MgCdIn4S8 (F-43m)

MgCdIn4S8 was built from MgCdIn4Se8 (F-43m; itself made from Lu2CdS4 by substitution) by replacing Se by S.

VASP relaxed the cell in r2SCAN, with PBE PAW potentials (Mg, S, Cd, In_d), a 450 eV cutoff, Gaussian smearing of 0.1 eV. That geometry also served for the hybrid HSE06@PBE (GPAW). A copy was also relaxed with PBE (VASP).

Computing times, on virtual CPUs of a shared server
Method | k-points | One run
r2SCAN (VASP) | 5×5×5 | not given
r2SCAN (GPAW) | 5×5×5 | 17 min on 8 CPUs
PBE (VASP) | 5×5×5 | not given
HSE06@PBE (GPAW) | 3×3×3 | 3.6 min on 4 CPUs
One run is the wall time to compute the 14-atom cell from scratch, at fixed geometry with those k-points, plus any analysis of its bands, orbitals and charges, which differs between methods.

The formation energy's elemental references include the S8 molecule.

Property | r2SCAN | HSE06@PBE | PBE
Band gap (eV) | 2.09 | 2.41 | 1.36
Formation energy (eV/atom) | −0.928 | n/a | −0.701
Volume per atom (Å³) | 22.89 | n/a | 23.48
Harmonic-mean electron mass (m_e) | 0.173 | n/a | 0.134
Harmonic-mean hole mass (m_e) | 1.13 | n/a | n/a

In r2SCAN the gap is indirect; the valence edge is mainly S p; the conduction edge is mainly In s and S s.

At 0 K, the machine-learned potential PET-OMAD-S finds no imaginary vibration at the zone centre.

The crystal is cubic (F-43m). Its primitive cell in fractional coordinates:
a, b, c = 7.681, 7.681, 7.681 Å; α, β, γ = 60°, 60°, 60°
Mg 0.75 0.75 0.75
S 0.1345 0.5964 0.1345
S 0.6179 0.6179 0.1462
S 0.6179 0.6179 0.6179
S 0.1462 0.6179 0.6179
S 0.1345 0.1345 0.1345
S 0.5964 0.1345 0.1345
S 0.6179 0.1462 0.6179
S 0.1345 0.1345 0.5964
Cd 0 0 0
In 0.3755 0.3755 0.8734
In 0.3755 0.8734 0.3755
In 0.8734 0.3755 0.3755
In 0.3755 0.3755 0.3755